Computed properties of WGa8 (I4/mmm)

This crystal was built from CrAl8 (I4/mmm) by replacing Cr by W, then replacing Al by Ga.

How was it computed?
Structure relaxed by r2SCAN in our DFT code. Relaxed separately: PBEsol (our DFT code), the machine-learned potential MACE-MPA-0 and the hybrid HSEsol (our DFT code).

Computing times, on virtual CPUs of a shared AMD EPYC server
Method | k-points | One run
r2SCAN (our DFT code) | 8×8×8 | 58 s on 1 CPU
r2SCAN (GPAW) | 8×8×8 | not given
PBEsol (our DFT code) | 8×8×8 | 40 s on 1 CPU
r2SCAN+SOC (our DFT code) | 8×8×8 | 66 s on 2 CPUs
HSE06 (our DFT code) | 8×8×8 | 51 s on 12 CPUs
HSEsol (our DFT code) | 8×8×8 | 50 s on 12 CPUs
MACE-MPA-0 | n/a | under 1 s on 1 CPU
One run is the wall time to compute the 9-atom cell from scratch, at fixed geometry with those k-points, plus any analysis of its bands, orbitals and charges, which differs between methods.

A machine-learned potential finds that this structure, once disturbed, distorts and gains at least 81 meV per atom. HSEsol tends to make a metal's bands too wide and its moments too large, so a GGA is often nearer to measurement. HSEsol is HSE06's screened hybrid on PBEsol in place of PBE. The density of states is a broadened average over interpolated bands, and can be 20% or more from the value at the Fermi level itself.

Where are the atoms?
The crystal is tetragonal (I4/mmm). Its primitive cell in fractional coordinates:
a, b, c = 6.634, 6.634, 6.634 Å; α, β, γ = 94.3°, 94.3°, 148.2°
Ga 0.34 0.34 0.68
Ga 0.66 0.66 0.32
Ga 0.34 0.66 0
Ga 0.66 0.34 0
Ga 0 0.324 0.324
Ga 0 0.676 0.676
Ga 0.324 0 0.324
Ga 0.676 0 0.676
W 0 0 0

What does the calculation predict?
Formation energy (eV/atom): r2SCAN gives 0.229, PBEsol gives 0.129, MACE-MPA-0 gives 0.137
Volume per atom (Å³): r2SCAN gives 16.44, PBEsol gives 16.31, MACE-MPA-0 gives 17.23, HSEsol gives 16.14
Density of states at E_F (states/eV per atom): r2SCAN gives 0.46, PBEsol gives 0.48, HSEsol gives 0.39
Highest phonon at Γ (cm⁻¹): PBEsol gives 177, MACE-MPA-0 gives 143

It has no band gap in r2SCAN, and the states at the Fermi level are mainly Ga p, W d and Ga s. It has none in HSE06 or HSEsol either.

What is known of its stability?
At 0 K, PBEsol finds it unstable against strain. In r2SCAN it is unstable against its elements.